Relaxed structures: Y4BiTe3

Films of Y4BiTe3 with (100) faces were cut to different thicknesses. Each has the bulk's composition, and bare surfaces. Indices refer to the conventional cell of the ordered crystal (I4/mmm). The in-plane lattice was held at the bulk's, and all atoms relaxed.

The (100) surface of Y4BiTe3 (I4/mmm), 6.1 Å film, relaxed in r2SCAN:
16
Lattice="6.2015 0 0 0 12.4209 0 0 0 16.0584" pbc="T T F"
Bi 3.101 6.21 6.048
Te 3.101 0 6.204
Te 0 3.076 6.183
Te 0 9.345 6.183
Y 3.101 3.14 6.808
Y 0 6.21 6.775
Y 3.101 9.281 6.808
Y 0 0 6.875
Y 3.101 6.21 9.184
Y 3.101 0 9.283
Y 0 3.071 9.25
Y 0 9.35 9.25
Te 3.101 3.135 9.876
Te 0 6.21 9.855
Te 3.101 9.286 9.876
Bi 0 0 10.01

The (100) surface of Y4BiTe3 (I4/mmm), 6.1 Å film, relaxed in PBEsol:
16
Lattice="6.1169 0 0 0 12.2512 0 0 0 16.0584" pbc="T T F"
Bi 3.058 6.126 6.056
Te 3.058 0 6.214
Te 0 3.038 6.197
Te 0 9.213 6.197
Y 3.058 3.088 6.826
Y 0 6.126 6.796
Y 3.058 9.163 6.826
Y 0 0 6.891
Y 0 3.038 9.233
Y 3.058 6.126 9.168
Y 0 9.213 9.233
Y 3.058 0 9.262
Te 0 6.126 9.844
Te 3.058 3.087 9.862
Te 3.058 9.164 9.862
Bi 0 0 10.002

The (100) surface of Y4BiTe3 (I4/mmm), 9.2 Å film, relaxed in r2SCAN:
24
Lattice="6.2015 0 0 0 12.4209 0 0 0 19.1169" pbc="T T F"
Bi 3.101 6.21 6.167
Te 3.101 0 6.257
Te 0 3.083 6.289
Te 0 9.337 6.289
Y 0 0 6.634
Y 0 6.21 6.645
Y 3.101 3.149 6.659
Y 3.101 9.272 6.659
Bi 0 0 9.558
Y 3.101 0 9.558
Y 0 3.142 9.558
Te 3.101 3.106 9.558
Te 0 6.21 9.558
Y 3.101 6.21 9.558
Y 0 9.278 9.558
Te 3.101 9.315 9.558
Y 0 0 12.483
Y 3.101 3.149 12.458
Y 0 6.21 12.472
Y 3.101 9.272 12.458
Te 0 3.083 12.827
Te 0 9.337 12.827
Te 3.101 0 12.86
Bi 3.101 6.21 12.95

The (100) surface of Y4BiTe3 (I4/mmm), 9.2 Å film, relaxed in PBEsol:
24
Lattice="6.1169 0 0 0 12.2512 0 0 0 19.1169" pbc="T T F"
Bi 3.058 6.126 6.211
Te 3.058 0 6.305
Te 0 3.047 6.335
Te 0 9.204 6.335
Y 0 0 6.659
Y 3.058 3.087 6.693
Y 0 6.126 6.678
Y 3.058 9.164 6.693
Bi 0 0 9.558
Y 3.058 0 9.558
Y 0 3.101 9.558
Te 3.058 3.064 9.558
Te 0 6.126 9.558
Y 3.058 6.126 9.558
Y 0 9.15 9.558
Te 3.058 9.187 9.558
Y 3.058 3.087 12.424
Y 0 6.126 12.439
Y 3.058 9.164 12.424
Y 0 0 12.458
Te 3.058 0 12.812
Te 0 3.047 12.782
Te 0 9.204 12.782
Bi 3.058 6.126 12.906

The (100) surface of Y4BiTe3 (I4/mmm), 12.2 Å film, relaxed in r2SCAN:
32
Lattice="6.2015 0 0 0 12.4209 0 0 0 22.1753" pbc="T T F"
Bi 3.101 6.21 5.995
Te 0 3.073 6.123
Te 0 9.348 6.123
Te 3.101 0 6.155
Y 0 0 6.726
Y 3.101 3.161 6.696
Y 0 6.21 6.673
Y 3.101 9.26 6.696
Y 0 3.113 9.23
Y 3.101 6.21 9.214
Y 0 9.308 9.23
Y 3.101 0 9.286
Te 3.101 3.107 9.71
Te 0 6.21 9.692
Te 3.101 9.314 9.71
Bi 0 0 9.751
Bi 3.101 6.21 12.424
Te 3.101 0 12.483
Te 0 3.103 12.465
Te 0 9.318 12.465
Y 3.101 3.097 12.945
Y 0 6.21 12.889
Y 3.101 9.324 12.945
Y 0 0 12.961
Y 3.101 6.21 15.449
Y 3.101 0 15.502
Y 0 3.049 15.479
Y 0 9.371 15.479
Te 0 6.21 16.021
Te 3.101 3.138 16.052
Te 3.101 9.283 16.052
Bi 0 0 16.18

The (100) surface of Y4BiTe3 (I4/mmm), 12.2 Å film, relaxed in PBEsol:
32
Lattice="6.1169 0 0 0 12.2512 0 0 0 22.1753" pbc="T T F"
Bi 3.058 6.126 6.049
Te 3.058 0 6.192
Te 0 3.039 6.179
Te 0 9.212 6.179
Y 0 6.126 6.745
Y 0 0 6.787
Y 3.058 3.094 6.766
Y 3.058 9.157 6.766
Y 3.058 6.126 9.228
Y 3.058 0 9.288
Y 0 3.072 9.253
Y 0 9.179 9.253
Te 0 6.126 9.738
Bi 0 0 9.796
Te 3.058 3.066 9.752
Te 3.058 9.185 9.752
Te 3.058 0 12.437
Te 0 3.06 12.423
Bi 3.058 6.126 12.379
Te 0 9.191 12.423
Y 0 0 12.947
Y 3.058 3.054 12.922
Y 0 6.126 12.887
Y 3.058 9.197 12.922
Y 3.058 0 15.43
Y 0 3.031 15.409
Y 3.058 6.126 15.388
Y 0 9.22 15.409
Te 3.058 3.087 15.996
Te 0 6.126 15.984
Te 3.058 9.164 15.996
Bi 0 0 16.126

The (100) surface of Y4BiTe3 (I4/mmm), 15.3 Å film, relaxed in r2SCAN:
40
Lattice="6.2015 0 0 0 12.4209 0 0 0 25.2338" pbc="T T F"
Bi 3.101 6.21 6.013
Te 3.101 0 6.109
Te 0 3.082 6.096
Te 0 9.339 6.096
Y 0 0 6.598
Y 3.101 3.152 6.625
Y 0 6.21 6.603
Y 3.101 9.269 6.625
Y 0 3.114 9.243
Y 0 9.307 9.243
Y 3.101 0 9.281
Y 3.101 6.21 9.274
Bi 0 0 9.58
Te 3.101 3.104 9.593
Te 0 6.21 9.585
Te 3.101 9.317 9.593
Y 0 0 12.617
Te 3.101 0 12.617
Te 0 3.103 12.617
Y 3.101 3.127 12.617
Y 0 6.21 12.617
Bi 3.101 6.21 12.617
Te 0 9.318 12.617
Y 3.101 9.293 12.617
Te 3.101 3.104 15.64
Te 0 6.21 15.649
Te 3.101 9.317 15.64
Bi 0 0 15.653
Y 3.101 0 15.952
Y 0 3.114 15.991
Y 3.101 6.21 15.959
Y 0 9.307 15.991
Y 0 0 18.636
Y 3.101 3.152 18.609
Y 0 6.21 18.631
Y 3.101 9.269 18.609
Te 3.101 0 19.125
Te 0 3.082 19.138
Te 0 9.339 19.138
Bi 3.101 6.21 19.221

The (100) surface of Y4BiTe3 (I4/mmm), 15.3 Å film, relaxed in PBEsol:
40
Lattice="6.1169 0 0 0 12.2512 0 0 0 25.2338" pbc="T T F"
Bi 3.058 6.126 6.116
Te 3.058 0 6.213
Te 0 3.047 6.203
Te 0 9.204 6.203
Y 0 0 6.668
Y 3.058 3.088 6.708
Y 0 6.126 6.688
Y 3.058 9.163 6.708
Y 0 3.078 9.323
Y 0 9.173 9.323
Y 3.058 0 9.361
Y 3.058 6.126 9.351
Bi 0 0 9.62
Te 3.058 3.063 9.638
Te 0 6.126 9.629
Te 3.058 9.188 9.638
Y 0 0 12.617
Te 3.058 0 12.617
Te 0 3.063 12.617
Y 3.058 3.063 12.617
Y 0 6.126 12.617
Bi 3.058 6.126 12.617
Te 0 9.189 12.617
Y 3.058 9.188 12.617
Bi 0 0 15.614
Te 3.058 3.063 15.596
Te 0 6.126 15.605
Te 3.058 9.188 15.596
Y 3.058 0 15.873
Y 0 3.078 15.911
Y 3.058 6.126 15.882
Y 0 9.173 15.911
Y 3.058 3.088 18.525
Y 0 6.126 18.546
Y 3.058 9.163 18.525
Y 0 0 18.566
Te 3.058 0 19.021
Te 0 3.047 19.031
Te 0 9.204 19.031
Bi 3.058 6.126 19.118
